Relaxed structures: MnNi2Zn

One point defect at a time was put into MnNi2Zn: Mn vacancy; Ni-on-Mn antisite; Ni vacancy. The perfect cell has 32 atoms. Its lattice was held, and the atoms relaxed.

MnNi2Zn (P4/mmm), spin-polarized, relaxed in r2SCAN:
{"group": "P4/mmm", "cell": {"a": 3.921, "c": 3.101}, "sites": [["Mn", "1a", 0, 0, 0], ["Ni", "2e", 0, 0.5, 0.5], ["Zn", "1c", 0.5, 0.5, 0]]}

A neutral Mn vacancy in MnNi2Zn (P4/mmm), 32-atom cell, spin-polarized, relaxed in r2SCAN:
{"group": "I4/mmm", "cell": {"a": 7.843, "c": 12.403}, "sites": [["Mn", "2b", 0, 0, 0.5], ["Mn", "4c", 0, 0.5, 0], ["Mn", "4d", 0, 0.5, 0.25], ["Mn", "4e", 0, 0, 0.2515], ["Ni", "16n", 0, 0.2446, 0.1228], ["Ni", "16n", 0, 0.2496, 0.3759], ["Zn", "8f", 0.25, 0.25, 0.25], ["Zn", "8h", 0.2479, 0.2479, 0]]}

A neutral Mn vacancy in MnNi2Zn (P4/mmm), 32-atom cell, spin-polarized, relaxed in PBEsol (doubtful: it relaxed to a cell whose proportions differ from the given one's by over 8%):
{"group": "I4/mmm", "cell": {"a": 7.536, "c": 13.06}, "sites": [["Mn", "2b", 0, 0, 0.5], ["Mn", "4c", 0, 0.5, 0], ["Mn", "4d", 0, 0.5, 0.25], ["Mn", "4e", 0, 0, 0.2522], ["Ni", "16n", 0, 0.2461, 0.1244], ["Ni", "16n", 0, 0.2501, 0.3765], ["Zn", "8f", 0.25, 0.25, 0.25], ["Zn", "8h", 0.2455, 0.2455, 0]]}

A neutral Ni-on-Mn antisite in MnNi2Zn (P4/mmm), 32-atom cell, spin-polarized, relaxed in r2SCAN:
{"group": "I4/mmm", "cell": {"a": 7.843, "c": 12.403}, "sites": [["Mn", "2b", 0, 0, 0.5], ["Mn", "4c", 0, 0.5, 0], ["Mn", "4d", 0, 0.5, 0.25], ["Mn", "4e", 0, 0, 0.2496], ["Ni", "2a", 0, 0, 0], ["Ni", "16n", 0, 0.2477, 0.1232], ["Ni", "16n", 0, 0.2495, 0.3753], ["Zn", "8f", 0.25, 0.25, 0.25], ["Zn", "8h", 0.2483, 0.2483, 0]]}

A neutral Ni-on-Mn antisite in MnNi2Zn (P4/mmm), 32-atom cell, spin-polarized, relaxed in PBEsol (doubtful: it relaxed to a cell whose proportions differ from the given one's by over 8%):
{"group": "I4/mmm", "cell": {"a": 7.536, "c": 13.06}, "sites": [["Mn", "2b", 0, 0, 0.5], ["Mn", "4c", 0, 0.5, 0], ["Mn", "4d", 0, 0.5, 0.25], ["Mn", "4e", 0, 0, 0.2512], ["Ni", "2a", 0, 0, 0], ["Ni", "16n", 0, 0.2488, 0.1255], ["Ni", "16n", 0, 0.2498, 0.3762], ["Zn", "8f", 0.25, 0.25, 0.25], ["Zn", "8h", 0.2456, 0.2456, 0]]}

A neutral Ni vacancy in MnNi2Zn (P4/mmm), 32-atom cell, spin-polarized, relaxed in r2SCAN:
{"group": "Immm", "cell": {"a": 7.843, "b": 7.843, "c": 12.403}, "sites": [["Mn", "8m", 0.2435, 0, 0.1216], ["Mn", "8m", 0.2481, 0.5, 0.1269], ["Ni", "2b", 0, 0.5, 0.5], ["Ni", "2c", 0, 0, 0.5], ["Ni", "2d", 0, 0.5, 0], ["Ni", "4i", 0, 0, 0.2514], ["Ni", "4j", 0, 0.5, 0.2521], ["Ni", "8k", 0.25, 0.25, 0.25], ["Ni", "8n", 0.2453, 0.2441, 0.5], ["Zn", "8l", 0, 0.2465, 0.1217], ["Zn", "8l", 0, 0.2504, 0.3745]]}

A neutral Ni vacancy in MnNi2Zn (P4/mmm), 32-atom cell, spin-polarized, relaxed in PBEsol (doubtful: it relaxed to a cell whose proportions differ from the given one's by over 8%):
{"group": "Immm", "cell": {"a": 7.536, "b": 7.536, "c": 13.06}, "sites": [["Mn", "8m", 0.2448, 0, 0.1213], ["Mn", "8m", 0.2483, 0.5, 0.1266], ["Ni", "2b", 0, 0.5, 0.5], ["Ni", "2c", 0, 0, 0.5], ["Ni", "2d", 0, 0.5, 0], ["Ni", "4i", 0, 0, 0.2494], ["Ni", "4j", 0, 0.5, 0.252], ["Ni", "8k", 0.25, 0.25, 0.25], ["Ni", "8n", 0.2465, 0.2448, 0.5], ["Zn", "8l", 0, 0.2477, 0.1225], ["Zn", "8l", 0, 0.2499, 0.3747]]}
